Relaxed structures: Ba2Ir3O8

Films of Ba2Ir3O8 with (110) faces were cut to different thicknesses. Each has the bulk's composition, and bare surfaces. Indices refer to the conventional cell of the ordered crystal (C2/m). The in-plane lattice was held at the bulk's, and all atoms relaxed.

Ba2Ir3O8 (C2/m), relaxed in r2SCAN:
{"group": "C2/m", "cell": {"a": 11.931, "b": 6.448, "c": 5.445, "beta": 110.42}, "sites": [["Ba", "4i", 0.2163, 0.5, 0.1729], ["Ir", "2a", 0, 0, 0], ["Ir", "4h", 0, 0.2539, 0.5], ["O", "4i", 0.0864, 0, 0.4059], ["O", "4i", 0.0962, 0.5, 0.4765], ["O", "8j", 0.0893, 0.2141, 0.8801]]}

The (110) surface of Ba2Ir3O8 (C2/m), 5.6 Å film, relaxed in r2SCAN:
13
Lattice="5.4446 -0.006 0 -2.0748 6.4559 0 0 0 17.4918" pbc="T T F"
O 0.48 5.888 6.643
Ba -0.141 0.533 6.999
O -1.001 3.322 7.074
Ir 0.573 4.337 7.556
O 1.505 2.556 8.14
O 2.43 4.912 8.314
Ir 3.373 3.169 8.746
O 4.317 1.425 9.178
O -0.202 3.788 9.352
Ir 0.729 2.006 9.936
O 2.303 3.021 10.418
Ba 1.444 5.81 10.492
O 0.822 0.456 10.849

The (110) surface of Ba2Ir3O8 (C2/m), 5.6 Å film, relaxed in PBEsol:
13
Lattice="5.4386 -0.0001 0 -2.0656 6.3804 0 0 0 17.4918" pbc="T T F"
O 0.511 5.84 6.624
Ba -0.131 0.551 7.027
O -0.99 3.291 7.086
Ir 0.581 4.31 7.564
O 1.514 2.545 8.136
O 2.441 4.873 8.309
Ir 3.373 3.136 8.746
O 4.305 1.4 9.183
O -0.206 3.728 9.356
Ir 0.727 1.962 9.928
O 2.297 2.982 10.406
Ba 1.439 5.722 10.464
O 0.796 0.433 10.868

The (110) surface of Ba2Ir3O8 (C2/m), 11.1 Å film, relaxed in r2SCAN:
26
Lattice="5.4446 -0.006 0 -2.0748 6.4559 0 0 0 23.048" pbc="T T F"
O 0.372 5.836 6.544
Ba -0.061 0.614 7.057
O 4.403 3.229 7.057
Ir 0.53 4.285 7.45
O 2.367 4.897 8.126
O 1.456 2.501 8.213
Ir 3.326 3.237 8.717
O 4.356 1.598 9.326
O -0.276 3.979 9.288
Ir 0.615 2.332 10.139
O 2.284 3.346 10.422
Ba 1.285 5.955 10.36
O 1.175 0.629 10.982
O 0.131 2.433 12.066
O 2.392 6.166 12.626
Ba 3.39 3.557 12.688
Ir 0.69 0.73 12.909
O 2.394 1.458 13.723
O -0.493 5.539 13.76
Ir 1.35 6.275 14.331
O -0.15 0.56 14.835
O 2.308 4.615 14.922
Ir -1.299 5.232 15.598
Ba 1.367 2.448 15.991
O 0.273 6.282 15.991
O -1.141 3.682 16.504

The (110) surface of Ba2Ir3O8 (C2/m), 11.1 Å film, relaxed in PBEsol:
26
Lattice="5.4386 -0.0001 0 -2.0656 6.3804 0 0 0 23.048" pbc="T T F"
O 0.378 5.811 6.535
Ba -0.037 0.651 7.1
O -1.036 3.226 7.085
Ir 0.534 4.282 7.469
O 2.371 4.888 8.141
O 1.46 2.52 8.234
Ir 3.326 3.236 8.737
O 4.35 1.602 9.344
O -0.279 3.953 9.31
Ir 0.616 2.323 10.146
O 2.284 3.33 10.438
Ba 1.291 5.895 10.358
O 1.197 0.631 10.986
O 0.111 2.398 12.062
O 2.397 6.079 12.61
Ba 3.39 3.514 12.69
Ir 0.691 0.706 12.902
O 2.396 1.427 13.704
O -0.479 5.456 13.738
Ir 1.354 6.173 14.311
O -0.152 0.509 14.814
O 2.309 4.521 14.907
Ir -1.292 5.127 15.579
Ba 1.345 2.378 15.948
O 0.278 6.183 15.963
O -1.136 3.598 16.513

The (110) surface of Ba2Ir3O8 (C2/m), 16.7 Å film, relaxed in r2SCAN:
39
Lattice="5.4446 -0.006 0 -2.0748 6.4559 0 0 0 28.6043" pbc="T T F"
O 0.393 5.807 6.529
Ba -0.042 0.58 7.034
O -1.03 3.213 7.043
Ir 0.547 4.257 7.436
O 2.383 4.87 8.12
O 1.478 2.473 8.192
Ir 3.343 3.21 8.706
O 4.371 1.567 9.289
O -0.252 3.943 9.274
Ir 0.627 2.286 10.11
Ba 1.281 5.937 10.331
O 2.302 3.296 10.42
O 1.134 0.55 10.938
O 0.08 2.381 12.013
O 2.335 6.137 12.621
Ba 3.41 3.598 12.711
Ir 0.65 0.691 12.87
O 2.354 1.439 13.578
O -0.55 5.505 13.827
Ir 1.302 6.343 14.302
O -0.216 0.732 14.777
O 2.325 4.791 15.026
Ir -1.416 5.545 15.734
Ba 1.269 2.633 15.893
O 2.344 0.093 15.983
O -0.846 3.856 16.592
O 3.545 5.68 17.666
O 2.377 2.935 18.185
Ba 3.398 0.293 18.273
Ir 4.052 3.945 18.494
O -0.513 2.293 19.33
O 0.308 4.663 19.315
Ir 1.336 3.021 19.898
O 3.201 3.757 20.412
O 2.296 1.361 20.484
Ir 4.132 1.973 21.168
O 0.264 3.023 21.561
Ba -0.723 5.656 21.57
O 4.286 0.423 22.076

The (110) surface of Ba2Ir3O8 (C2/m), 16.7 Å film, relaxed in PBEsol:
39
Lattice="5.4386 -0.0001 0 -2.0656 6.3804 0 0 0 28.6043" pbc="T T F"
O 0.396 5.813 6.532
Ba -0.021 0.65 7.094
O -1.025 3.235 7.086
Ir 0.55 4.285 7.469
O 2.385 4.892 8.149
O 1.481 2.523 8.228
Ir 3.342 3.24 8.74
O 4.362 1.602 9.326
O -0.257 3.949 9.309
Ir 0.628 2.31 10.133
Ba 1.287 5.906 10.347
O 2.301 3.314 10.45
O 1.159 0.588 10.962
O 0.063 2.378 12.025
O 2.339 6.084 12.622
Ba 3.406 3.58 12.723
Ir 0.65 0.7 12.881
O 2.349 1.444 13.59
O -0.542 5.451 13.831
Ir 1.308 6.273 14.302
O -0.216 0.714 14.773
O 2.331 4.721 15.015
Ir -1.408 5.465 15.723
Ba 1.275 2.585 15.881
O 2.341 0.081 15.982
O -0.821 3.787 16.579
O 3.521 5.577 17.643
O 2.38 2.851 18.154
Ba 3.393 0.258 18.257
Ir 4.053 3.855 18.472
O -0.501 2.216 19.295
O 0.318 4.563 19.278
Ir 1.339 2.925 19.864
O 3.2 3.642 20.376
O 2.295 1.273 20.455
Ir 4.13 1.88 21.135
O 0.267 2.93 21.519
Ba -0.737 5.515 21.51
O 4.285 0.352 22.072
